Trigonal ZrW2S6 from first principles

ZrW2S6 was modelled from ZrSn2S6 (P-3m1; itself made from SnS2 by substitution) by replacing Sn by W.

Method
rev-vdW-DF2: plane-wave DFT (Quantum ESPRESSO), gave the structure

Computing times, on virtual CPUs of a shared server
Method | k-points | One run
rev-vdW-DF2 (Quantum ESPRESSO) | 10×10×2 | 2.2 min on 6 CPUs
r2SCAN (VASP) | 10×10×2 | not given
HSE06 (VASP) | 6×6×1 | not given
One run is the wall time to compute the 9-atom cell from scratch, at fixed geometry with those k-points, plus any analysis of its bands, orbitals and charges, which differs between methods.

A machine-learned potential finds that this structure, once disturbed, distorts and gains at least 93 meV per atom. The density of states is a broadened average over interpolated bands, and can be 20% or more from the value at the Fermi level itself. The formation energy's elemental references include the S8 molecule.

Structure
{"space_group": "P-3m1 (No. 164)", "abc_angstrom": [3.376, 3.376, 17.355], "angles": [90, 90, 120], "sites": [["S", "2d", 0.3333, 0.6667, 0.2497], ["S", "2d", 0.6667, 0.3333, 0.0921], ["S", "2d", 0.6667, 0.3333, 0.4207], ["Zr", "1a", 0, 0, 0], ["W", "2c", 0, 0, 0.3351]]}

Properties
Formation energy (eV/atom): rev-vdW-DF2 gives −0.945
Volume per atom (Å³): rev-vdW-DF2 gives 19.03
Density of states at E_F (states/eV per atom): rev-vdW-DF2 gives 0.33

It has no band gap in rev-vdW-DF2, and the states at the Fermi level are mainly W d and S p.